Relaxed structures: ZrCl

In ZrCl, every Cl atom was replaced by F or Br. Each began in the structure of ZrCl, and the atoms and the lattice relaxed within its symmetry.

ZrCl (R-3m), relaxed in PBE+D3(BJ) (VASP):
{"group": "R-3m", "cell": {"a": 3.402, "c": 26.541}, "sites": [["Cl", "6c", 0, 0, 0.3897], ["Zr", "6c", 0, 0, 0.1219]]}

ZrCl (R-3m), relaxed in r2SCAN+rVV10 (VASP):
{"group": "R-3m", "cell": {"a": 3.427, "c": 26.617}, "sites": [["Cl", "6c", 0, 0, 0.3902], ["Zr", "6c", 0, 0, 0.1221]]}

ZrCl (R-3m), relaxed in optB88-vdW (CP2K):
{"group": "R-3m", "cell": {"a": 3.432, "c": 26.482}, "sites": [["Cl", "6c", 0, 0, 0.3893], ["Zr", "6c", 0, 0, 0.122]]}

ZrF (R-3m), relaxed in PBE+D3(BJ) (VASP):
{"group": "R-3m", "cell": {"a": 3.26, "c": 21.604}, "sites": [["F", "6c", 0, 0, 0.3853], ["Zr", "6c", 0, 0, 0.1116]]}

ZrF (R-3m), relaxed in optB88-vdW (CP2K):
{"group": "R-3m", "cell": {"a": 3.279, "c": 21.349}, "sites": [["F", "6c", 0, 0, 0.3843], ["Zr", "6c", 0, 0, 0.1109]]}

ZrBr (R-3m), relaxed in PBE+D3(BJ) (VASP):
{"group": "R-3m", "cell": {"a": 3.488, "c": 27.948}, "sites": [["Br", "6c", 0, 0, 0.3906], ["Zr", "6c", 0, 0, 0.1249]]}

ZrBr (R-3m), relaxed in r2SCAN+rVV10 (VASP):
{"group": "R-3m", "cell": {"a": 3.519, "c": 28.113}, "sites": [["Br", "6c", 0, 0, 0.3914], ["Zr", "6c", 0, 0, 0.1251]]}

ZrBr (R-3m), relaxed in optB88-vdW (CP2K):
{"group": "R-3m", "cell": {"a": 3.536, "c": 28.106}, "sites": [["Br", "6c", 0, 0, 0.3909], ["Zr", "6c", 0, 0, 0.1255]]}

ZrBr (R-3m), held on the lattice of ZrCl, relaxed in PBE+D3(BJ) (VASP):
{"group": "R-3m", "cell": {"a": 3.402, "c": 26.541}, "sites": [["Br", "6c", 0, 0, 0.3855], ["Zr", "6c", 0, 0, 0.123]]}

ZrBr (R-3m), held on the lattice of ZrCl, relaxed in optB88-vdW (CP2K):
{"group": "R-3m", "cell": {"a": 3.432, "c": 26.483}, "sites": [["Br", "6c", 0, 0, 0.3854], ["Zr", "6c", 0, 0, 0.1235]]}
